Crystal record: LaZn2GeN (Cmcm)

The starting structure is a calculated one from the Alexandria database (agm005007641).

The geometry is from r2SCAN (VASP, 520 eV cutoff) under symmetry constraints. Values from PBEsol (VASP), the machine-learned potential PET-OMAD-S and optPBE-vdW (VASP) follow a separate relaxation.

Computing times, on virtual CPUs of a shared Intel Xeon server
Method | k-points | One run
r2SCAN (VASP) | 9×9×5 | not given
r2SCAN (GPAW) | 9×9×5 | 80 min on 8 CPUs
PBEsol (VASP) | 9×9×5 | not given
optPBE-vdW (VASP) | 9×9×5 | not given
PET-OMAD-S | n/a | under 1 s on 1 CPU
One run is the wall time to compute the 10-atom cell from scratch, at fixed geometry with those k-points, plus any analysis of its bands, orbitals and charges, which differs between methods.

optPBE-vdW is a nonlocal van der Waals functional whose exchange was fitted to molecular dimers. The density of states is a broadened average over interpolated bands, and can be 20% or more from the value at the Fermi level itself.

{"space_group": "Cmcm (No. 63)", "abc_angstrom": [3.877, 12.006, 7.242], "angles": [90, 90, 90], "sites": [["N", "4a", 0, 0, 0], ["Zn", "8f", 0, 0.1622, 0.5595], ["Ge", "4c", 0, 0.2666, 0.25], ["La", "4c", 0, 0.5414, 0.25]]}

At 0 K, PET-OMAD-S finds it unstable, with imaginary vibration at the zone centre (down to 46i cm⁻¹).

Property | Method and value
Formation energy (eV/atom) | r2SCAN gives −0.664, PBEsol gives −0.592, PET-OMAD-S gives −0.556, optPBE-vdW gives −0.579
Volume per atom (Å³) | r2SCAN gives 16.85, PBEsol gives 16.45, PET-OMAD-S gives 16.55, optPBE-vdW gives 17.46
Bulk modulus (GPa) | PET-OMAD-S gives 92
Density of states within 0.4 eV of E_F (states/eV per atom) | r2SCAN gives 0.13, PBEsol gives 0.17, optPBE-vdW gives 0.18

It has no band gap in r2SCAN.